IrPt2Ge4 (C2/m)

The starting structure is a calculated one from the Alexandria database (agm005882297).

Structure relaxed by r2SCAN in the program VASP. Relaxed separately: the machine-learned potential PET-OMAD-S.

Computing times, on virtual CPUs of a shared Intel Xeon server
Method | k-points | One run
r2SCAN (VASP) | 11×6×11 | not given
r2SCAN (GPAW) | 11×6×11 | 11 min on 8 CPUs
PET-OMAD-S | n/a | under 1 s on 1 CPU
One run is the wall time to compute the 7-atom cell from scratch, at fixed geometry with those k-points, plus any analysis of its bands, orbitals and charges, which differs between methods.

A machine-learned potential finds that this structure, once disturbed, distorts and gains at least 5 meV per atom. The density of states is a broadened average over interpolated bands, and can be 20% or more from the value at the Fermi level itself.

Property | r2SCAN | PET-OMAD-S
Formation energy (eV/atom) | −0.380 | −0.406
Volume per atom (Å³) | 16.98 | 16.64
Bulk modulus (GPa) | n/a | 143
Density of states at E_F (states/eV per atom) | 0.24 | n/a

It has no band gap in r2SCAN.

At 0 K, PET-OMAD-S finds it unstable, with imaginary vibration in a supercell of 14 atoms (down to 65i cm⁻¹).

The crystal is monoclinic (C2/m). Its primitive cell in POSCAR format:
IrPt2Ge4
1.0
0 3.4736 0
-2.7654 0 5.6113
6.0928 -1.7368 0.0105
Ge Ir Pt
4 1 2
Direct
0.0876 0.4463 0.1752
0.9124 0.5537 0.8248
0.3611 0.0336 0.7221
0.6389 0.9664 0.2779
0 0 0
0.2605 0.306 0.521
0.7395 0.694 0.479